Mg4Rh4PbSi3 (I4mm)

This crystal was built from CaRhSi (P4/nmm) by replacing Ca by Y, then replacing 25% of the Si by Pb in an ordered pattern, then replacing Y by Mg.

The geometry is from r2SCAN (our DFT code, 500 eV cutoff) under symmetry constraints. Values from PBEsol (our DFT code) and the machine-learned potential PET-MAD-S 1.6 follow a separate relaxation.

Computing times, on virtual CPUs of a shared AMD EPYC server
Method | k-points | One run
r2SCAN (our DFT code) | 6×6×6 | 84 s on 1 CPU
PBEsol (our DFT code) | 6×6×6 | 44 s on 1 CPU
r2SCAN+SOC (our DFT code) | 6×6×6 | 2.3 min on 2 CPUs
OFR2 (VASP) | 6×6×6 | not given
PET-MAD-S 1.6 | n/a | 1.2 s on 1 CPU
One run is the wall time to compute the 12-atom cell from scratch, at fixed geometry with those k-points, plus any analysis of its bands, orbitals and charges, which differs between methods.

The density of states is a broadened average over interpolated bands, and can be 20% or more from the value at the Fermi level itself.

{"space_group": "I4mm (No. 107)", "abc_angstrom": [5.758, 5.758, 12.542], "angles": [90, 90, 90], "sites": [["Pb", "2a", 0, 0, 0.1057], ["Si", "2a", 0, 0, 0.6533], ["Si", "4b", 0, 0.5, 0.3608], ["Mg", "2a", 0, 0, 0.8905], ["Mg", "2a", 0, 0, 0.42], ["Mg", "4b", 0, 0.5, 0.0915], ["Rh", "8c", 0.2486, 0.2486, 0.2565]]}

At 0 K, r2SCAN finds no imaginary vibration at the zone centre.

Property | r2SCAN | PBEsol | PET-MAD-S 1.6
Formation energy (eV/atom) | −0.547 | −0.529 | −0.568
Volume per atom (Å³) | 17.32 | 17.14 | 17.39
Bulk modulus (GPa) | n/a | 99 | 94
Density of states within 0.4 eV of E_F (states/eV per atom) | 0.40 | 0.42 | n/a
Highest phonon at Γ (cm⁻¹) | 363 | 362 | 354

It has no band gap in r2SCAN.